Monoclinic La2Mn3Ir3Ge4 from first principles

The starting structure is that of LaRu3Si2 (P6_3/m), with Si replaced by Ge and Ru replaced by equal parts of Mn and Ir in one ordered arrangement.

PBEsol: plane-wave DFT, gave the structure
MACE-MPA-0: machine-learned potential, relaxed for itself
r2SCAN: meta-GGA DFT, at the PBEsol geometry

Computing times, on virtual CPUs of a shared Intel Xeon (Granite Rapids) server
Method | k-points | One run
PBEsol | 6×4×6 | 2.9 min on 8 CPUs
r2SCAN | 6×4×6 | 2.6 min on 4 CPUs
MACE-MPA-0 | n/a | under 1 s on 1 CPU
One run is the wall time to compute the 12-atom cell from scratch, at fixed geometry with those k-points, plus any analysis of its bands, orbitals and charges, which differs between methods.

The formation energy's elemental references include antiferromagnetic fcc Mn. Bulk La2Mn3Ir3Ge4 was computed with parallel spins. At its relaxed geometry under PBEsol, the lower of two antiparallel starts ends about 30 meV per magnetic atom higher, and no other order was tried.

The crystal is monoclinic (P2/m). Its primitive cell in extended XYZ format, in Å:
12
Lattice="0 2.6486 4.8109 -7.6739 0 0 0 -5.4642 0.0001" pbc="T T T"
Mn -3.837 -1.408 2.405
Mn 0 -1.408 2.405
Mn 0 1.324 2.405
Ge -5.778 -2.747 1.637
Ge -1.896 -0.068 3.174
Ge -5.778 -0.068 3.174
Ge -1.896 -2.747 1.637
La -5.729 0 0
La -1.945 0 0
Ir 0 -2.732 0
Ir -3.837 1.324 2.405
Ir -3.837 -2.732 0

Property | Method and value
Formation energy (eV/atom) | PBEsol gives −0.495, MACE-MPA-0 gives −0.491
Spin moment per atom (μB) | PBEsol gives 0.56, r2SCAN gives 0.68
Volume per atom (Å³) | PBEsol gives 16.81, MACE-MPA-0 gives 17.71
Bulk modulus (GPa) | MACE-MPA-0 gives 112

It has no band gap in PBEsol.

At 0 K, MACE-MPA-0 finds no imaginary vibration in a supercell of 48 atoms.